Relaxed structures: SnGe9Si6

One point defect at a time was put into SnGe9Si6: Si vacancy (site 4 of 6); Ge vacancy (site 8 of 9). The perfect cell has 48 atoms. Its lattice was held, and the atoms relaxed.

SnGe9Si6 (R3m), relaxed in r2SCAN:
{"group": "R3m", "cell": {"a": 3.985, "c": 78.207}, "sites": [["Ge", "3a", 0, 0, 0.0004], ["Ge", "3a", 0, 0, 0.0318], ["Ge", "3a", 0, 0, 0.1552], ["Ge", "3a", 0, 0, 0.3758], ["Ge", "3a", 0, 0, 0.4072], ["Ge", "3a", 0, 0, 0.4991], ["Ge", "3a", 0, 0, 0.5306], ["Ge", "3a", 0, 0, 0.6264], ["Ge", "3a", 0, 0, 0.7812], ["Si", "3a", 0, 0, 0.1245], ["Si", "3a", 0, 0, 0.2831], ["Si", "3a", 0, 0, 0.6572], ["Si", "3a", 0, 0, 0.7504], ["Si", "3a", 0, 0, 0.8738], ["Si", "3a", 0, 0, 0.9037], ["Sn", "3a", 0, 0, 0.2499]]}

SnGe9Si6 (R3m), relaxed in PBEsol:
{"group": "R3m", "cell": {"a": 3.981, "c": 78.106}, "sites": [["Ge", "3a", 0, 0, 0.2188], ["Ge", "3a", 0, 0, 0.3737], ["Ge", "3a", 0, 0, 0.4694], ["Ge", "3a", 0, 0, 0.5008], ["Ge", "3a", 0, 0, 0.5928], ["Ge", "3a", 0, 0, 0.6242], ["Ge", "3a", 0, 0, 0.8448], ["Ge", "3a", 0, 0, 0.9682], ["Ge", "3a", 0, 0, 0.9997], ["Si", "3a", 0, 0, 0.0963], ["Si", "3a", 0, 0, 0.1262], ["Si", "3a", 0, 0, 0.2495], ["Si", "3a", 0, 0, 0.3429], ["Si", "3a", 0, 0, 0.717], ["Si", "3a", 0, 0, 0.8755], ["Sn", "3a", 0, 0, 0.7501]]}

A neutral Ge vacancy (site 8 of 9) in SnGe9Si6 (R3m), 48-atom cell, relaxed in r2SCAN:
47
Lattice="0 6.9022 0 5.9775 -3.4511 0 -1.9925 -1.1504 -26.069" pbc="T T T"
Si 3.993 -2.296 -25.431
Si 1.993 1.142 -25.43
Si -0.007 4.606 -25.43
Ge 3.994 -2.295 -23.003
Ge 1.993 1.14 -23.003
Ge -0.009 4.607 -23.003
Si 0 0 -22.198
Si 3.985 0 -22.198
Si 1.992 3.451 -22.223
Sn 0.001 0 -19.588
Sn 3.985 0.001 -19.588
Sn 1.992 3.451 -19.605
Si 1.994 -1.154 -18.54
Si 0.002 2.302 -18.54
Si 3.982 2.304 -18.54
Si 1.993 -1.152 -16.189
Si 0.001 2.301 -16.189
Si 3.984 2.302 -16.189
Ge 3.986 -2.3 -15.389
Ge 1.992 1.149 -15.397
Ge -0.001 4.602 -15.397
Ge 3.986 -2.3 -12.911
Ge 1.992 1.15 -12.924
Ge 0 4.602 -12.924
Ge 0.005 -0.003 -12.07
Ge 3.985 0.006 -12.07
Ge 1.987 3.448 -12.071
Si 0.007 -0.005 -9.652
Si 3.984 0.008 -9.652
Si 1.985 3.447 -9.653
Ge 2.01 -1.161 -8.863
Ge -0.019 2.29 -8.864
Ge 3.984 2.321 -8.863
Si 1.994 -1.151 -6.431
Si -0.001 2.3 -6.432
Si 3.985 2.302 -6.431
Ge 1.992 1.151 -5.686
Ge 0 4.601 -5.686
Ge 3.986 -2.3 -5.614
Ge 1.99 1.152 -3.228
Ge 0 4.599 -3.228
Ge 5.702 -3.296 -2.664
Ge 3.981 -0.316 -2.664
Ge 2.272 3.612 -2.665
Ge 5.951 -3.435 -0.157
Ge 3.985 -0.031 -0.157
Ge 2.02 3.467 -0.158

A neutral Ge vacancy (site 8 of 9) in SnGe9Si6 (R3m), 48-atom cell, relaxed in PBEsol:
47
Lattice="0 6.895 0 5.9712 -3.4475 0 -1.9904 -1.1492 -26.0353" pbc="T T T"
Si 3.992 -2.292 -25.421
Si 1.991 1.139 -25.421
Si -0.009 4.602 -25.421
Ge 3.993 -2.291 -22.991
Ge 1.991 1.137 -22.991
Ge -0.011 4.603 -22.991
Si 0.001 0 -22.182
Si 3.981 0.001 -22.182
Si 1.991 3.448 -22.216
Sn 0.002 0 -19.576
Sn 3.981 0.002 -19.576
Sn 1.99 3.447 -19.599
Si 1.992 -1.155 -18.524
Si 0.004 2.3 -18.525
Si 3.977 2.302 -18.524
Si 1.991 -1.152 -16.173
Si 0.001 2.299 -16.173
Si 3.979 2.3 -16.173
Ge 3.982 -2.298 -15.368
Ge 1.99 1.148 -15.379
Ge -0.001 4.597 -15.379
Ge 3.982 -2.298 -12.885
Ge 1.99 1.149 -12.903
Ge -0.001 4.597 -12.903
Ge 0.007 -0.004 -12.04
Ge 3.981 0.008 -12.04
Ge 1.984 3.444 -12.041
Si 0.009 -0.007 -9.62
Si 3.98 0.011 -9.62
Si 1.979 3.441 -9.621
Ge 2.011 -1.162 -8.829
Ge -0.023 2.285 -8.829
Ge 3.98 2.322 -8.829
Si 1.999 -1.156 -6.395
Si -0.012 2.291 -6.394
Si 3.979 2.309 -6.395
Ge 1.989 1.149 -5.662
Ge -0.001 4.596 -5.662
Ge 3.978 -2.3 -5.51
Ge 1.99 1.15 -3.198
Ge 0.001 4.596 -3.198
Ge 5.633 -3.253 -2.696
Ge 3.98 -0.391 -2.696
Ge 2.335 3.647 -2.701
Ge 5.943 -3.43 -0.184
Ge 3.982 -0.033 -0.184
Ge 2.021 3.465 -0.187
